Relaxed structures: RuNi3Si8

Biaxial strain was applied to RuNi3Si8 in the (001) plane. Positive strain is tensile. Indices refer to the conventional cell of the ordered crystal (Cmmm). On the cubic axes of the simpler crystal in which Ru and Ni aren't told apart, (001) is of the type {110}. The atoms and the rest of the lattice relaxed, so that the only stress is the imposed one.

RuNi3Si8 (Cmmm), -1% biaxial strain in the (001) plane, relaxed in PBEsol (VASP):
{"group": "Cmmm", "cell": {"a": 7.662, "b": 10.754, "c": 3.879}, "sites": [["Ni", "2b", 0, 0.5, 0], ["Ni", "4f", 0.25, 0.25, 0.5], ["Ru", "2a", 0, 0, 0], ["Si", "4j", 0, 0.1286, 0.5], ["Si", "4j", 0, 0.3748, 0.5], ["Si", "8p", 0.2466, 0.3715, 0]]}

RuNi3Si8 (Cmmm), -0.5% biaxial strain in the (001) plane, relaxed in PBEsol (VASP):
{"group": "Cmmm", "cell": {"a": 7.7, "b": 10.808, "c": 3.86}, "sites": [["Ni", "2b", 0, 0.5, 0], ["Ni", "4f", 0.25, 0.25, 0.5], ["Ru", "2a", 0, 0, 0], ["Si", "4j", 0, 0.1294, 0.5], ["Si", "4j", 0, 0.3742, 0.5], ["Si", "8p", 0.2468, 0.3721, 0]]}

RuNi3Si8 (Cmmm), +0.5% biaxial strain in the (001) plane, relaxed in PBEsol (VASP):
{"group": "Cmmm", "cell": {"a": 7.778, "b": 10.917, "c": 3.824}, "sites": [["Ni", "2b", 0, 0.5, 0], ["Ni", "4f", 0.25, 0.25, 0.5], ["Ru", "2a", 0, 0, 0], ["Si", "4j", 0, 0.1312, 0.5], ["Si", "4j", 0, 0.3732, 0.5], ["Si", "8p", 0.2472, 0.3734, 0]]}

RuNi3Si8 (Cmmm), +1% biaxial strain in the (001) plane, relaxed in PBEsol (VASP):
{"group": "Cmmm", "cell": {"a": 7.816, "b": 10.971, "c": 3.805}, "sites": [["Ni", "2b", 0, 0.5, 0], ["Ni", "4f", 0.25, 0.25, 0.5], ["Ru", "2a", 0, 0, 0], ["Si", "4j", 0, 0.1321, 0.5], ["Si", "4j", 0, 0.3728, 0.5], ["Si", "8p", 0.2473, 0.374, 0]]}

RuNi3Si8 (Cmmm), +1% biaxial strain in the (001) plane, other dimensions held, relaxed in PBEsol (VASP):
{"group": "Cmmm", "cell": {"a": 7.816, "b": 10.971, "c": 3.842}, "sites": [["Ni", "2b", 0, 0.5, 0], ["Ni", "4f", 0.25, 0.25, 0.5], ["Ru", "2a", 0, 0, 0], ["Si", "4j", 0, 0.131, 0.5], ["Si", "4j", 0, 0.3731, 0.5], ["Si", "8p", 0.2474, 0.3734, 0]]}
